Trigonal AuAgBr6 from first principles

This crystal was derived from AuAgF6 (P312) by replacing F by Br.

Structure relaxed by r2SCAN in our DFT code. Relaxed separately: PBEsol (our DFT code) and LDA (Quantum ESPRESSO).

Computing times, on virtual CPUs of a shared AMD EPYC server
Method | k-points | One run
r2SCAN (our DFT code) | 5×5×4 | 74 s on 1 CPU
r2SCAN (GPAW) | 5×5×4 | not given
PBEsol (our DFT code) | 5×5×4 | 28 s on 1 CPU
LDA (Quantum ESPRESSO) | 5×5×4 | not given
r2SCAN-L (VASP) | 5×5×4 | not given
r2SCAN+SOC (our DFT code) | 5×5×4 | 88 s on 1 CPU
HSE06 (our DFT code) | 3×3×3 | 93 s on 1 CPU
One run is the wall time to compute the 8-atom cell from scratch, at fixed geometry with those k-points, plus any analysis of its bands, orbitals and charges, which differs between methods. Semilocal runs correct the energies, forces and stresses of HSE06 (our DFT code) for a coarse k-mesh, and a single run's time leaves them out.

A machine-learned potential finds that this structure, once disturbed, distorts and gains at least 124 meV per atom. The formation energy's elemental references include the Br2 molecule.

Formation energy (eV/atom): r2SCAN gives −0.246, PBEsol gives −0.215, LDA gives −0.387
Volume per atom (Å³): r2SCAN gives 27.90, PBEsol gives 26.30, LDA gives 25.00
Bulk modulus (GPa): PBEsol gives 32
Shear modulus (GPa): PBEsol gives 8
Debye temperature from elasticity (K): PBEsol gives 130
Highest TO phonon at Γ (cm⁻¹): PBEsol gives 195

It has no band gap in r2SCAN. The machine-learned potential SevenNet-0 has no result, as it relaxes the crystal to another structure.

At 0 K, PBEsol finds no imaginary vibration at the zone centre.

data_AuAgBr6
_symmetry_space_group_name_H-M 'P312'
_symmetry_Int_Tables_number 149
_cell_length_a 6.445
_cell_length_b 6.445
_cell_length_c 6.204
_cell_angle_alpha 90
_cell_angle_beta 90
_cell_angle_gamma 120
loop_
_atom_site_label
_atom_site_fract_x
_atom_site_fract_y
_atom_site_fract_z
Br1 0.0053 0.3477 0.2633
Ag1 0 0 0
Au1 0.3333 0.6667 0.5

Ag has 6 Br at 2.76 Å; Au has 6 Br at 2.55 Å.